Relaxed structures: Sc4InN5

Biaxial strain was applied to Sc4InN5 in the (0001) plane. Positive strain is tensile. Indices refer to the conventional cell of the ordered crystal (R-3m). On the cubic axes of the simpler crystal in which Sc and In aren't told apart, (0001) is of the type {111}. The atoms and the rest of the lattice relaxed, so that the only stress is the imposed one.

Sc4InN5 (R-3m), -1% biaxial strain in the (0001) plane, relaxed in PBE (VASP):
{"group": "R-3m", "cell": {"a": 3.198, "c": 39.46}, "sites": [["In", "3a", 0, 0, 0], ["N", "3b", 0, 0, 0.5], ["N", "6c", 0, 0, 0.1006], ["N", "6c", 0, 0, 0.2979], ["Sc", "6c", 0, 0, 0.1997], ["Sc", "6c", 0, 0, 0.4007]]}

Sc4InN5 (R-3m), -2% biaxial strain in the (0001) plane, relaxed in PBE (VASP):
{"group": "R-3m", "cell": {"a": 3.166, "c": 39.645}, "sites": [["In", "3a", 0, 0, 0], ["N", "3b", 0, 0, 0.5], ["N", "6c", 0, 0, 0.1006], ["N", "6c", 0, 0, 0.2979], ["Sc", "6c", 0, 0, 0.1997], ["Sc", "6c", 0, 0, 0.4008]]}

Sc4InN5 (R-3m), -3% biaxial strain in the (0001) plane, relaxed in PBE (VASP):
{"group": "R-3m", "cell": {"a": 3.134, "c": 39.834}, "sites": [["In", "3a", 0, 0, 0], ["N", "3b", 0, 0, 0.5], ["N", "6c", 0, 0, 0.1006], ["N", "6c", 0, 0, 0.2978], ["Sc", "6c", 0, 0, 0.1997], ["Sc", "6c", 0, 0, 0.4008]]}

Sc4InN5 (R-3m), -3% biaxial strain in the (0001) plane, other dimensions held, relaxed in PBE (VASP):
{"group": "R-3m", "cell": {"a": 3.134, "c": 39.278}, "sites": [["In", "3a", 0, 0, 0], ["N", "3b", 0, 0, 0.5], ["N", "6c", 0, 0, 0.1006], ["N", "6c", 0, 0, 0.2979], ["Sc", "6c", 0, 0, 0.1997], ["Sc", "6c", 0, 0, 0.4008]]}
